Relaxed structures: YAuSi

Films of YAuSi with (10-10) faces were cut to different thicknesses. Each has the bulk's composition, and bare surfaces. Indices refer to the conventional cell of the ordered crystal (P-62m). The in-plane lattice was held at the bulk's, and all atoms relaxed.

YAuSi (P-62m), relaxed in r2SCAN:
{"group": "P-62m", "cell": {"a": 6.994, "c": 4.164}, "sites": [["Au", "3g", 0, 0.7374, 0.5], ["Si", "1a", 0, 0, 0], ["Si", "2d", "1/3", "2/3", 0.5], ["Y", "3f", 0, 0.4128, 0]]}

The (10-10) surface of YAuSi (P-62m), 6.0 Å film, relaxed in r2SCAN:
9
Lattice="6.9931 0 0 0 4.1648 0 0 0 17.9674" pbc="T T F"
Y 1.961 0 6.554
Si 0.029 2.082 6.892
Au 4.515 2.082 7.489
Si 3.42 0 8.984
Y 6.365 0 8.984
Au 1.679 2.082 8.984
Au 4.515 2.082 10.478
Si 0.029 2.082 11.075
Y 1.961 0 11.414

The (10-10) surface of YAuSi (P-62m), 6.0 Å film, relaxed in PBEsol:
9
Lattice="6.9102 0 0 0 4.1338 0 0 0 17.9674" pbc="T T F"
Y 1.959 0 6.561
Si 0.02 2.067 6.92
Au 4.432 2.067 7.514
Si 3.386 0 8.984
Y 6.302 0 8.984
Au 1.674 2.067 8.984
Au 4.432 2.067 10.454
Si 0.02 2.067 11.047
Y 1.959 0 11.407

The (10-10) surface of YAuSi (P-62m), 12.0 Å film, relaxed in r2SCAN:
18
Lattice="6.9931 0 0 0 4.1648 0 0 0 23.9579" pbc="T T F"
Y 1.943 0 6.5
Si 0.035 2.082 6.841
Au 4.518 2.082 7.6
Si 3.462 0 8.876
Y 6.38 0 8.858
Au 1.67 2.082 8.942
Au 4.395 2.082 10.603
Si 0 2.082 10.939
Y 2.072 0 11.423
Y 5.569 0 12.535
Si 3.497 2.082 13.019
Au 0.898 2.082 13.355
Au 5.167 2.082 15.016
Y 2.883 0 15.1
Si 6.959 0 15.082
Au 1.022 2.082 16.358
Si 3.531 2.082 17.117
Y 5.44 0 17.458

The (10-10) surface of YAuSi (P-62m), 12.0 Å film, relaxed in PBEsol:
18
Lattice="6.9102 0 0 0 4.1338 0 0 0 23.9579" pbc="T T F"
Y 1.954 0 6.549
Si 0.034 2.067 6.897
Au 4.455 2.067 7.626
Si 3.423 0 8.928
Y 6.313 0 8.897
Au 1.674 2.067 8.975
Au 4.316 2.067 10.596
Si 6.898 2.067 10.946
Y 2.029 0 11.449
Y 5.484 0 12.509
Si 3.443 2.067 13.012
Au 0.861 2.067 13.362
Si 6.878 0 15.03
Au 5.129 2.067 14.983
Y 2.858 0 15.061
Au 1 2.067 16.332
Si 3.489 2.067 17.06
Y 5.409 0 17.409

The (10-10) surface of YAuSi (P-62m), 18.0 Å film, relaxed in r2SCAN:
27
Lattice="6.9931 0 0 0 4.1648 0 0 0 29.9484" pbc="T T F"
Y 1.947 0 6.454
Si 0.034 2.082 6.795
Au 4.522 2.082 7.547
Si 3.452 0 8.836
Y 6.375 0 8.819
Au 1.665 2.082 8.908
Au 4.393 2.082 10.545
Si 6.982 2.082 10.905
Y 2.053 0 11.393
Y 5.57 0 12.478
Si 3.503 2.082 12.961
Au 0.92 2.082 13.355
Si 0.013 0 14.974
Y 2.891 0 14.974
Au 5.172 2.082 14.974
Au 0.92 2.082 16.593
Si 3.503 2.082 16.987
Y 5.57 0 17.47
Y 2.053 0 18.555
Si 6.982 2.082 19.044
Au 4.393 2.082 19.404
Au 1.665 2.082 21.04
Si 3.452 0 21.112
Y 6.375 0 21.13
Au 4.522 2.082 22.402
Si 0.034 2.082 23.153
Y 1.947 0 23.494

The (10-10) surface of YAuSi (P-62m), 18.0 Å film, relaxed in PBEsol:
27
Lattice="6.9102 0 0 0 4.1338 0 0 0 29.9484" pbc="T T F"
Y 1.953 0 6.544
Si 0.029 2.067 6.889
Au 4.453 2.067 7.614
Si 3.416 0 8.928
Y 6.31 0 8.897
Au 1.669 2.067 8.974
Au 4.321 2.067 10.576
Si 6.894 2.067 10.952
Y 2.017 0 11.455
Y 5.492 0 12.495
Si 3.46 2.067 12.987
Au 0.892 2.067 13.401
Si 0.011 0 14.974
Y 2.869 0 14.974
Au 5.136 2.067 14.974
Au 0.892 2.067 16.548
Si 3.46 2.067 16.961
Y 5.492 0 17.454
Y 2.017 0 18.493
Si 6.894 2.067 18.997
Au 4.321 2.067 19.373
Si 3.416 0 21.021
Au 1.669 2.067 20.974
Y 6.31 0 21.052
Au 4.453 2.067 22.334
Si 0.029 2.067 23.059
Y 1.953 0 23.405
